Relaxed structures: Pt2Si

Films of Pt2Si with (10-10) faces were cut to different thicknesses. Each has the bulk's composition, and bare surfaces. The in-plane lattice was held at the bulk's, and all atoms relaxed.

The (10-10) surface of Pt2Si (P-62m), 5.6 Å film, relaxed in PBEsol (Quantum ESPRESSO):
9
Lattice="6.4811 0 0 0 3.542 0 0 0 17.2976" pbc="T T F"
Pt 4.89 1.771 6.622
Si 6.443 0 6.794
Pt 2.302 0 7.105
Pt 4.685 0 8.649
Pt 0.638 1.771 8.649
Si 3.053 1.771 8.649
Pt 2.302 0 10.193
Si 6.443 0 10.504
Pt 4.89 1.771 10.675

The (10-10) surface of Pt2Si (P-62m), 11.2 Å film, relaxed in PBEsol (Quantum ESPRESSO):
18
Lattice="6.4811 0 0 0 3.542 0 0 0 22.9179" pbc="T T F"
Pt 4.871 1.771 6.68
Si 0.045 0 6.767
Pt 2.508 0 7.044
Pt 0.701 1.771 8.349
Si 3.208 1.771 8.526
Pt 4.981 0 8.845
Pt 2.199 0 10.053
Si 6.391 0 10.665
Pt 4.261 1.771 10.909
Pt 1.021 1.771 12.009
Si 3.151 0 12.253
Pt 5.44 0 12.865
Pt 1.74 0 14.073
Si 6.448 1.771 14.392
Pt 3.942 1.771 14.569
Pt 5.748 0 15.873
Si 3.286 0 16.151
Pt 1.63 1.771 16.238

The (10-10) surface of Pt2Si (P-62m), 16.9 Å film, relaxed in PBEsol (Quantum ESPRESSO):
27
Lattice="6.4811 0 0 0 3.542 0 0 0 28.5381" pbc="T T F"
Pt 4.953 1.771 6.683
Si 0.119 0 6.789
Pt 2.564 0 7.083
Pt 0.768 1.771 8.415
Si 3.259 1.771 8.562
Pt 5.012 0 8.811
Pt 2.237 0 10.128
Si 6.436 0 10.611
Pt 4.293 1.771 10.875
Pt 1.124 1.771 12.081
Si 3.135 0 12.366
Pt 5.489 0 12.756
Pt 1.693 0 14.269
Pt 3.877 1.771 14.269
Si 6.387 1.771 14.269
Pt 5.489 0 15.782
Si 3.135 0 16.173
Pt 1.124 1.771 16.457
Pt 4.293 1.771 17.663
Si 6.436 0 17.928
Pt 2.237 0 18.41
Pt 5.012 0 19.728
Si 3.259 1.771 19.976
Pt 0.768 1.771 20.123
Pt 2.564 0 21.455
Si 0.119 0 21.749
Pt 4.953 1.771 21.855

The (10-10) surface of Pt2Si (P-62m), 22.5 Å film, relaxed in PBEsol (Quantum ESPRESSO):
36
Lattice="6.4811 0 0 0 3.542 0 0 0 34.1583" pbc="T T F"
Pt 4.929 1.771 6.646
Si 0.104 0 6.74
Pt 2.564 0 7.026
Pt 0.756 1.771 8.33
Si 3.257 1.771 8.51
Pt 5.022 0 8.798
Pt 2.233 0 10.042
Si 6.429 0 10.617
Pt 4.288 1.771 10.864
Pt 1.09 1.771 11.998
Si 3.167 0 12.262
Pt 5.481 0 12.796
Pt 1.742 0 14.108
Si 6.429 1.771 14.285
Pt 3.943 1.771 14.423
Pt 5.597 0 15.894
Si 3.206 0 16.07
Pt 1.333 1.771 16.299
Pt 4.573 1.771 17.86
Si 6.447 0 18.089
Pt 2.356 0 18.264
Pt 0.702 1.771 19.735
Si 3.188 1.771 19.873
Pt 4.982 0 20.05
Pt 2.24 0 21.362
Si 6.408 0 21.896
Pt 4.331 1.771 22.161
Pt 1.047 1.771 23.294
Si 3.189 0 23.541
Pt 5.473 0 24.116
Pt 1.782 0 25.36
Si 0.016 1.771 25.649
Pt 3.996 1.771 25.828
Pt 5.805 0 27.133
Si 3.344 0 27.419
Pt 1.689 1.771 27.512
